Crystal record: LaCd3Al2 (P6/mmm)

This crystal was modelled from LaAg3Al2 (P6/mmm) by replacing Ag by Cd.

r2SCAN: meta-GGA DFT (our DFT code), gave the structure
HSE06: hybrid DFT (our DFT code), relaxed for itself

Computing times, on virtual CPUs of a shared AMD EPYC server
Method | k-points | One run
r2SCAN (our DFT code) | 8×8×9 | 43 s on 1 CPU
r2SCAN (VASP) | 8×8×9 | not given
r2SCAN+SOC (our DFT code) | 8×8×9 | 50 s on 2 CPUs
HSE06 (our DFT code) | 7×7×7 | 78 s on 6 CPUs
HSE12s+SOC (our DFT code) | 7×7×7 | 3 min on 16 CPUs
One run is the wall time to compute the 6-atom cell from scratch, at fixed geometry with those k-points, plus any analysis of its bands, orbitals and charges, which differs between methods.

A machine-learned potential finds that this structure, once disturbed, distorts and gains at least 15 meV per atom. The plasma energy is the unscreened one, from the bands' slopes on the Fermi surface, which was sampled on a fine grid of its own, and not on the k-mesh. It is not the plasmon's energy, which is shifted by transitions between bands. Among metals that have been measured, Drude fits to optical data mostly come within 10% of such values for simple and noble metals. They are up to about 40% lower for transition metals and their compounds, and lower still for strongly correlated ones. The mean over directions is a root mean square. The product ρλ of resistivity and mean free path follows from the Fermi surface alone, which was sampled on a fine grid of its own, and not on the k-mesh. It assumes one mean free path λ for all electrons, and gives neither ρ nor λ by itself. The smaller it is, the less resistivity a thin film's or wire's surfaces add. As a guide to real films it is rough: among metals that have been measured, fits to resistivity against thickness match it for some, and are larger for most, at times tenfold. The mean over directions is a harmonic one. HSE06 tends to make a metal's bands too wide and its moments too large, so a GGA is often nearer to measurement.

The crystal is hexagonal (P6/mmm). Its primitive cell in POSCAR format:
LaCd3Al2
1.0
5.9139 0 0
-2.957 5.1216 0
0 0 4.4864
Al Cd La
2 3 1
Direct
0.3333 0.6667 0
0.6667 0.3333 0
0.5 0 0.5
0.5 0.5 0.5
0 0.5 0.5
0 0 0

Method | Formation energy (eV/atom) | Volume per atom (Å³) | Drude plasma energy (mean over directions), in eV | Resistivity times mean free path, ρλ (mean over directions), in 10⁻¹⁶ Ω m²
r2SCAN | −0.188 | 22.65 | 4.76 | 14.5
HSE06 | −0.200 | 22.96 | n/a | n/a

It has no band gap in r2SCAN. It has none in HSE06 or HSE12s+SOC either. GAM in the program VASP disagrees on the formation energy, giving 0.058 eV/atom.

At 0 K, PBEsol in our DFT code finds no imaginary vibration at the zone centre, though the machine-learned potential PET-OMat-S finds it unstable, with imaginary vibration in a supercell of 48 atoms (down to 68i cm⁻¹).